Relaxed structures: TlPtBiO6

Biaxial strain was applied to TlPtBiO6 in the (10-10) plane. Positive strain is tensile. The atoms and the rest of the lattice relaxed, so that the only stress is the imposed one.

TlPtBiO6 (P312), relaxed in SOGGA (VASP):
{"group": "P312", "cell": {"a": 5.43, "c": 4.627}, "sites": [["Bi", "1b", 0, 0, 0.5], ["O", "6l", 0.3555, 0.0365, 0.2627], ["Pt", "1f", "2/3", "1/3", 0.5], ["Tl", "1c", "1/3", "2/3", 0]]}

TlPtBiO6 (P312), -0.8% biaxial strain in the (10-10) plane, relaxed in r2SCAN (VASP):
{"group": "C2", "cell": {"a": 5.389, "b": 9.478, "c": 4.626, "beta": 90.0}, "sites": [["Bi", "2b", 0, 0.6663, 0.5], ["O", "4c", 0.1432, 0.491, 0.7361], ["O", "4c", 0.1634, 0.1833, 0.7365], ["O", "4c", 0.1903, 0.826, 0.7371], ["Pt", "2b", 0, 0.3337, 0.5], ["Tl", "2a", 0, 0.9995, 0]]}

TlPtBiO6 (P312), -0.8% biaxial strain in the (10-10) plane, relaxed in PBEsol (VASP):
{"group": "C2", "cell": {"a": 5.401, "b": 9.497, "c": 4.601, "beta": 90.0}, "sites": [["Bi", "2b", 0, 0.6662, 0.5], ["O", "4c", 0.141, 0.4889, 0.7378], ["O", "4c", 0.1615, 0.1854, 0.7384], ["O", "4c", 0.1943, 0.826, 0.7385], ["Pt", "2b", 0, 0.3337, 0.5], ["Tl", "2a", 0, 0.9996, 0]]}

TlPtBiO6 (P312), -0.8% biaxial strain in the (10-10) plane, relaxed in SOGGA (VASP):
{"group": "C2", "cell": {"a": 5.387, "b": 9.472, "c": 4.59, "beta": 90.0}, "sites": [["Bi", "2b", 0, 0.6662, 0.5], ["O", "4c", 0.141, 0.4889, 0.738], ["O", "4c", 0.1615, 0.1853, 0.7385], ["O", "4c", 0.1942, 0.826, 0.7388], ["Pt", "2b", 0, 0.3337, 0.5], ["Tl", "2a", 0, 0.9996, 0]]}

TlPtBiO6 (P312), +0.8% biaxial strain in the (10-10) plane, relaxed in r2SCAN (VASP):
{"group": "C2", "cell": {"a": 5.476, "b": 9.346, "c": 4.7, "beta": 90.0}, "sites": [["Bi", "2b", 0, 0.3329, 0.5], ["O", "4c", 0.1434, 0.5092, 0.2651], ["O", "4c", 0.1659, 0.8175, 0.2655], ["O", "4c", 0.1936, 0.1736, 0.266], ["Pt", "2b", 0, 0.6671, 0.5], ["Tl", "2a", 0, 0.9995, 0]]}

TlPtBiO6 (P312), +0.8% biaxial strain in the (10-10) plane, relaxed in PBEsol (VASP):
{"group": "C2", "cell": {"a": 5.488, "b": 9.367, "c": 4.675, "beta": 90.0}, "sites": [["Bi", "2b", 0, 0.3328, 0.5], ["O", "4c", 0.1412, 0.5111, 0.2637], ["O", "4c", 0.1639, 0.8154, 0.2642], ["O", "4c", 0.1979, 0.1738, 0.2643], ["Pt", "2b", 0, 0.6671, 0.5], ["Tl", "2a", 0, 0.9995, 0]]}

TlPtBiO6 (P312), +0.8% biaxial strain in the (10-10) plane, relaxed in SOGGA (VASP):
{"group": "C2", "cell": {"a": 5.474, "b": 9.341, "c": 4.664, "beta": 90.0}, "sites": [["Bi", "2b", 0, 0.3328, 0.5], ["O", "4c", 0.1413, 0.5111, 0.2635], ["O", "4c", 0.1639, 0.8154, 0.2639], ["O", "4c", 0.1978, 0.1737, 0.2641], ["Pt", "2b", 0, 0.6671, 0.5], ["Tl", "2a", 0, 0.9995, 0]]}

TlPtBiO6 (P312), +1.6% biaxial strain in the (10-10) plane, relaxed in r2SCAN (VASP):
{"group": "C2", "cell": {"a": 5.52, "b": 9.283, "c": 4.738, "beta": 90.0}, "sites": [["Bi", "2b", 0, 0.6675, 0.5], ["O", "4c", 0.1433, 0.4908, 0.7341], ["O", "4c", 0.167, 0.1821, 0.7334], ["O", "4c", 0.1952, 0.8266, 0.7325], ["Pt", "2b", 0, 0.3325, 0.5], ["Tl", "2a", 0, 0.0011, 0]]}

TlPtBiO6 (P312), +1.6% biaxial strain in the (10-10) plane, relaxed in PBEsol (VASP):
{"group": "C2", "cell": {"a": 5.532, "b": 9.305, "c": 4.712, "beta": 90.0}, "sites": [["Bi", "2b", 0, 0.3323, 0.5], ["O", "4c", 0.1411, 0.5112, 0.2646], ["O", "4c", 0.1649, 0.8158, 0.2655], ["O", "4c", 0.1997, 0.1737, 0.2657], ["Pt", "2b", 0, 0.6675, 0.5], ["Tl", "2a", 0, 0.999, 0]]}

TlPtBiO6 (P312), +1.6% biaxial strain in the (10-10) plane, relaxed in SOGGA (VASP):
{"group": "C2", "cell": {"a": 5.517, "b": 9.278, "c": 4.701, "beta": 90.0}, "sites": [["Bi", "2b", 0, 0.3323, 0.5], ["O", "4c", 0.1413, 0.5111, 0.2643], ["O", "4c", 0.165, 0.8158, 0.2652], ["O", "4c", 0.1996, 0.1737, 0.2655], ["Pt", "2b", 0, 0.6675, 0.5], ["Tl", "2a", 0, 0.999, 0]]}

TlPtBiO6 (P312), +1.6% biaxial strain in the (10-10) plane, other dimensions held, relaxed in r2SCAN (VASP):
{"group": "C2", "cell": {"a": 5.52, "b": 9.41, "c": 4.738, "beta": 90.0}, "sites": [["Bi", "2b", 0, 0.6671, 0.5], ["O", "4c", 0.1427, 0.4905, 0.7326], ["O", "4c", 0.1655, 0.1828, 0.7322], ["O", "4c", 0.1944, 0.8263, 0.7317], ["Pt", "2b", 0, 0.3329, 0.5], ["Tl", "2a", 0, 0.0007, 0]]}

TlPtBiO6 (P312), +1.6% biaxial strain in the (10-10) plane, other dimensions held, relaxed in PBEsol (VASP):
{"group": "C2", "cell": {"a": 5.532, "b": 9.431, "c": 4.712, "beta": 90.0}, "sites": [["Bi", "2b", 0, 0.3328, 0.5], ["O", "4c", 0.1404, 0.5115, 0.266], ["O", "4c", 0.1635, 0.815, 0.2666], ["O", "4c", 0.1989, 0.1739, 0.2667], ["Pt", "2b", 0, 0.6671, 0.5], ["Tl", "2a", 0, 0.9993, 0]]}

TlPtBiO6 (P312), +1.6% biaxial strain in the (10-10) plane, other dimensions held, relaxed in SOGGA (VASP):
{"group": "C2", "cell": {"a": 5.517, "b": 9.406, "c": 4.701, "beta": 90.0}, "sites": [["Bi", "2b", 0, 0.3328, 0.5], ["O", "4c", 0.1405, 0.5115, 0.2658], ["O", "4c", 0.1636, 0.8151, 0.2664], ["O", "4c", 0.1988, 0.1738, 0.2666], ["Pt", "2b", 0, 0.6671, 0.5], ["Tl", "2a", 0, 0.9993, 0]]}
